Relaxed structures: Al8AsP3Sb4

A uniaxial stress strained Al8AsP3Sb4 along [11-20]. Positive strain is tensile. The atoms and the rest of the lattice relaxed, so that the only stress is the imposed one.

Al8AsP3Sb4 (R3m), +1% uniaxial strain along [11-20], relaxed in PBEsol (VASP):
{"group": "Cm", "cell": {"a": 14.246, "b": 8.335, "c": 8.279, "beta": 125.24}, "sites": [["Al", "2a", 0.0075, 0.5, 0.0222], ["Al", "2a", 0.0105, 0, 0.0215], ["Al", "2a", 0.492, 0, 0.4753], ["Al", "2a", 0.4947, 0.5, 0.4828], ["Al", "4b", 0.2422, 0.2498, 0.4751], ["Al", "4b", 0.2557, 0.2451, 0.0215], ["As", "2a", 0.3737, 0.5, 0.122], ["P", "2a", 0.3742, 0, 0.1232], ["P", "4b", 0.1241, 0.25, 0.1231], ["Sb", "2a", 0.3755, 0.5, 0.6286], ["Sb", "2a", 0.3757, 0, 0.628], ["Sb", "4b", 0.1262, 0.2506, 0.6285]]}

Al8AsP3Sb4 (R3m), +2% uniaxial strain along [11-20], relaxed in PBEsol (VASP):
{"group": "Cm", "cell": {"a": 14.199, "b": 8.417, "c": 8.277, "beta": 125.37}, "sites": [["Al", "2a", 0.0077, 0.5, 0.0224], ["Al", "2a", 0.0106, 0, 0.0218], ["Al", "2a", 0.4926, 0, 0.4759], ["Al", "2a", 0.4952, 0.5, 0.4831], ["Al", "4b", 0.2427, 0.2498, 0.4756], ["Al", "4b", 0.2558, 0.2451, 0.0218], ["As", "2a", 0.3732, 0.5, 0.1216], ["P", "2a", 0.3739, 0, 0.1231], ["P", "4b", 0.1237, 0.2499, 0.1229], ["Sb", "2a", 0.3752, 0.5, 0.628], ["Sb", "2a", 0.3754, 0, 0.6275], ["Sb", "4b", 0.1258, 0.2506, 0.6281]]}

Al8AsP3Sb4 (R3m), +3% uniaxial strain along [11-20], relaxed in PBEsol (VASP):
{"group": "Cm", "cell": {"a": 14.15, "b": 8.5, "c": 8.276, "beta": 125.51}, "sites": [["Al", "2a", 0.0078, 0.5, 0.0227], ["Al", "2a", 0.0107, 0, 0.0221], ["Al", "2a", 0.4932, 0, 0.4765], ["Al", "2a", 0.4958, 0.5, 0.4835], ["Al", "4b", 0.2433, 0.2498, 0.476], ["Al", "4b", 0.2559, 0.245, 0.0221], ["As", "2a", 0.3726, 0.5, 0.1212], ["P", "2a", 0.3736, 0, 0.123], ["P", "4b", 0.1234, 0.2498, 0.1226], ["Sb", "2a", 0.3749, 0.5, 0.6275], ["Sb", "2a", 0.375, 0, 0.627], ["Sb", "4b", 0.1255, 0.2505, 0.6276]]}

Al8AsP3Sb4 (R3m), +3% uniaxial strain along [11-20], other dimensions held, relaxed in PBEsol (VASP):
{"group": "Cm", "cell": {"a": 14.293, "b": 8.5, "c": 8.282, "beta": 125.12}, "sites": [["Al", "2a", 0.0078, 0.5, 0.0223], ["Al", "2a", 0.0108, 0, 0.0217], ["Al", "2a", 0.4929, 0, 0.4765], ["Al", "2a", 0.4955, 0.5, 0.4837], ["Al", "4b", 0.2431, 0.2499, 0.4762], ["Al", "4b", 0.256, 0.2451, 0.0216], ["As", "2a", 0.3733, 0.5, 0.1219], ["P", "2a", 0.3741, 0, 0.1234], ["P", "4b", 0.124, 0.2498, 0.1233], ["Sb", "2a", 0.3746, 0.5, 0.6273], ["Sb", "2a", 0.3746, 0, 0.6266], ["Sb", "4b", 0.1251, 0.2505, 0.6272]]}
